Relaxed structures: NaF

Hydrostatic pressure was applied to NaF. The atoms and the lattice relaxed at each pressure.

NaF (Fm-3m), relaxed in rSCAN (GPAW):
{"group": "Fm-3m", "cell": {"a": 4.597}, "sites": [["F", "4b", 0, 0, 0.5], ["Na", "4a", 0, 0, 0]]}

NaF (Fm-3m), at 2 GPa, relaxed in r2SCAN (VASP):
{"group": "Fm-3m", "cell": {"a": 4.529}, "sites": [["F", "4b", 0, 0, 0.5], ["Na", "4a", 0, 0, 0]]}

NaF (Fm-3m), at 2 GPa, relaxed in PBEsol (Quantum ESPRESSO):
{"group": "Fm-3m", "cell": {"a": 4.588}, "sites": [["F", "4b", 0, 0, 0.5], ["Na", "4a", 0, 0, 0]]}

NaF (Fm-3m), at 2 GPa, relaxed in rSCAN (GPAW):
{"group": "Fm-3m", "cell": {"a": 4.545}, "sites": [["F", "4b", 0, 0, 0.5], ["Na", "4a", 0, 0, 0]]}

NaF (Fm-3m), at 4 GPa, relaxed in r2SCAN (VASP):
{"group": "Fm-3m", "cell": {"a": 4.481}, "sites": [["F", "4b", 0, 0, 0.5], ["Na", "4a", 0, 0, 0]]}

NaF (Fm-3m), at 4 GPa, relaxed in PBEsol (Quantum ESPRESSO):
{"group": "Fm-3m", "cell": {"a": 4.539}, "sites": [["F", "4b", 0, 0, 0.5], ["Na", "4a", 0, 0, 0]]}

NaF (Fm-3m), at 4 GPa, relaxed in rSCAN (GPAW):
{"group": "Fm-3m", "cell": {"a": 4.504}, "sites": [["F", "4b", 0, 0, 0.5], ["Na", "4a", 0, 0, 0]]}

NaF (Fm-3m), at 8 GPa, relaxed in r2SCAN (VASP):
{"group": "Fm-3m", "cell": {"a": 4.414}, "sites": [["F", "4b", 0, 0, 0.5], ["Na", "4a", 0, 0, 0]]}

NaF (Fm-3m), at 8 GPa, relaxed in PBEsol (Quantum ESPRESSO):
{"group": "Fm-3m", "cell": {"a": 4.459}, "sites": [["F", "4b", 0, 0, 0.5], ["Na", "4a", 0, 0, 0]]}

NaF (Fm-3m), at 8 GPa, relaxed in rSCAN (GPAW):
{"group": "Fm-3m", "cell": {"a": 4.431}, "sites": [["F", "4b", 0, 0, 0.5], ["Na", "4a", 0, 0, 0]]}
